Orthorhombic K2TlBr3 from first principles

The starting structure is a calculated one from the Alexandria database (agm003414053).

We optimised the atoms and lattice with plane-wave PBEsol in VASP, keeping the symmetry. We then ran the hybrid HSE06 (VASP) on the result. For comparison we relaxed it with the machine-learned potential PET-OMat-S and r2SCAN (VASP).

Computing times, on virtual CPUs of a shared AMD EPYC server
Method | k-points | One run
PBEsol (VASP) | 6×6×6 | 2 min on 1 CPU
r2SCAN (VASP) | 6×6×6 | 3.3 min on 1 CPU
mBEEF (VASP) | 6×6×6 | 3.7 min on 1 CPU
RS-DDH (VASP) | 3×3×3 | 2.5 min on 6 CPUs
HSE06 (VASP) | 3×3×3 | 2.1 min on 6 CPUs
RPA@r2SCAN (VASP) | n/a | 63 min on 16 CPUs
HSE06+BSE (VASP) | 5×5×5 | 14 min on 16 CPUs
PET-OMat-S | n/a | under 1 s on 1 CPU
One run is the wall time to compute the 6-atom cell from scratch, at fixed geometry with those k-points, plus any analysis of its bands, orbitals and charges, which differs between methods. One run of RS-DDH (VASP) leaves out the run for its permittivity. The time of a method with +BSE in its name includes its semilocal bands and screening, but not the run whose gap it borrows. The RPA's time for a cell covers about twenty starts of its program, on the primitive cell and several k-meshes, which count as one run.

Spin-orbit coupling is left out of the properties listed below, though the crystal holds Tl. The formation energy's elemental references include the Br2 molecule.

Property | Method and value
Band gap (eV) | PBEsol gives 3.52, HSE06 gives 4.45, r2SCAN gives 4.09
Formation energy (eV/atom) | PBEsol gives −1.533, PET-OMat-S gives −1.584, r2SCAN gives −1.742
Volume per atom (Å³) | PBEsol gives 35.24, PET-OMat-S gives 38.13, r2SCAN gives 36.52
Mean static permittivity | PBEsol gives 9.5
Bulk modulus (GPa) | PBEsol gives 17, PET-OMat-S gives 14, r2SCAN gives 17
Harmonic-mean electron mass (m_e) | r2SCAN gives 0.527
Long-wavelength refractive index | PBEsol gives 1.83
Shear modulus (GPa) | PBEsol gives 8, PET-OMat-S gives 7, r2SCAN gives 8

In PBEsol the gap is nearly direct; the valence edge is mainly Br p and Tl s. Excitons were added by the Bethe-Salpeter equation (HSE06+BSE, in VASP), on PBEsol bands moved rigidly to the gap of HSE06. In tests, such excitons' binding energies lay up to 35% above those of published calculations. The ions are held still. In a polar crystal their screening weakens the real binding, at times severalfold if it is well under 1 eV. The equation's k-mesh and limited bands can put its refractive index 5% off, or 10% near the absorption edge. HSE06's gap is often 1 to 3 eV too narrow in a wide-gap crystal, and about 1 eV in a thin film, which puts the excitons too low by as much, and an index up to 15% too high. In HSE06+BSE, the lowest direct exciton's binding energy is 0.93 eV, the lowest bright exciton's energy is 3.56 eV and the mean refractive index at 589 nm is 2.14. The binding energy counts from the smallest direct gap, and that exciton is bright.

At 0 K, PBEsol finds no imaginary vibration at the zone centre. The RPA's numerical error is about 5 meV per atom in a crystal with a clear gap and 15 in one without, or at times three times that, so it doesn't resolve smaller differences. In RPA@r2SCAN (VASP), at the PBEsol geometry and so with some strain energy, this crystal's formation energy from the elements is −1.731 eV/atom.

The crystal is orthorhombic (Immm). Its primitive cell in fractional coordinates:
a, b, c = 4.636, 6.546, 8.04 Å; α, β, γ = 114.02°, 106.76°, 90°
K 0.6655 0.6655 0.3311
K 0.3345 0.3345 0.6689
Br 0 0.5 0
Br 0.3318 0.8318 0.6636
Br 0.6682 0.1682 0.3364
Tl 0 0 0

K has 6 Br at 3.27 to 3.28 Å; Tl has 6 Br at 3.27 to 3.30 Å.